Relaxed structures: Y2ScInN4

Films of Y2ScInN4 with (11-20) faces were cut to different thicknesses. Each has the bulk's composition, and bare surfaces. The in-plane lattice was held at the bulk's, and all atoms relaxed.

The (11-20) surface of Y2ScInN4 (R3m), 5.0 Å film, relaxed in PBEsol (Quantum ESPRESSO):
24
Lattice="10.9092 -0.0001 0 -1.0286 5.7101 0 0 0 16.3522" pbc="T T F"
In 2.34 1.468 6.517
N 3.319 3.392 6.505
Y 7.435 3.782 6.496
Y 4.333 5.523 6.511
N 9.641 1.34 6.59
N 6.419 1.911 6.606
N 0.425 5.245 6.646
Sc -0.397 3.111 6.721
Sc -0.001 0.321 8.176
N 4.123 0.496 8.176
Y 8.022 1.18 8.176
N 0.891 2.343 8.176
Y 4.843 2.633 8.176
N 8.941 3.778 8.176
In 1.911 4.343 8.176
N 5.928 4.737 8.176
Sc -0.397 3.111 9.631
N 6.419 1.911 9.746
N 0.425 5.245 9.707
N 9.641 1.34 9.762
In 2.34 1.468 9.835
N 3.319 3.392 9.847
Y 4.333 5.523 9.841
Y 7.435 3.782 9.856

The (11-20) surface of Y2ScInN4 (R3m), 6.7 Å film, relaxed in PBEsol (Quantum ESPRESSO):
32
Lattice="10.9092 -0.0001 0 -1.0286 5.7101 0 0 0 18.0282" pbc="T T F"
Y 5.376 0.024 6.48
N 3.3 3.442 6.532
Y 7.474 4.205 6.492
N 6.427 2.119 6.638
N 0.419 5.074 6.62
N 9.625 0.92 6.729
In 2.385 1.409 6.677
Sc -0.423 2.824 6.811
N 5.922 4.966 7.885
Sc 0.063 0.04 8.025
N 8.957 3.63 8.006
In 1.9 4.289 8.013
N 4.008 0.633 8.075
Y 7.975 1.401 8.095
Y 4.845 2.835 8.055
N 0.913 2.161 8.221
N 0.399 5.016 9.807
Y 7.461 4.256 9.934
N 9.471 0.775 10.022
In 2.415 1.434 10.015
Sc -0.452 2.895 10.003
N 3.494 3.488 9.953
Y 4.33 5.69 9.973
N 6.437 2.111 10.143
Sc -0.938 5.679 11.217
N 9.111 3.775 11.299
N 0.933 2.219 11.409
In 1.871 4.264 11.352
N 5.913 4.974 11.39
N 3.814 0.587 11.496
Y 7.988 1.35 11.536
Y 4.861 2.879 11.549

The (11-20) surface of Y2ScInN4 (R3m), 8.4 Å film, relaxed in PBEsol (Quantum ESPRESSO):
40
Lattice="10.9092 -0.0001 0 -1.0286 5.7101 0 0 0 19.7043" pbc="T T F"
N 3.254 3.418 6.525
Y 7.465 4.122 6.486
Y 4.313 5.68 6.467
In 2.355 1.399 6.618
N 6.427 2.113 6.557
N 9.694 1.035 6.683
N 0.43 5.095 6.681
Sc -0.387 2.894 6.803
N 5.919 4.939 7.932
Sc 0.01 0.106 8.123
N 4.028 0.62 8.101
Y 7.987 1.385 8.092
Y 4.875 2.788 8.076
N 8.971 3.646 8.101
In 1.918 4.287 8.123
N 0.874 2.18 8.285
N 9.466 0.706 9.852
In 2.385 1.422 9.852
N 6.429 2.129 9.852
Sc -0.411 2.923 9.852
N 3.391 3.517 9.852
Y 7.503 4.25 9.852
N 0.444 5.03 9.852
Y 4.354 5.667 9.852
N 0.874 2.18 11.419
Sc 0.01 0.106 11.582
N 4.028 0.62 11.603
Y 7.987 1.385 11.613
Y 4.875 2.788 11.629
N 8.971 3.646 11.603
In 1.918 4.287 11.582
N 5.919 4.939 11.773
Sc -0.387 2.894 12.901
N 9.694 1.035 13.021
N 0.43 5.095 13.023
In 2.355 1.399 13.086
N 6.427 2.113 13.147
N 3.254 3.418 13.18
Y 7.465 4.122 13.218
Y 4.313 5.68 13.237
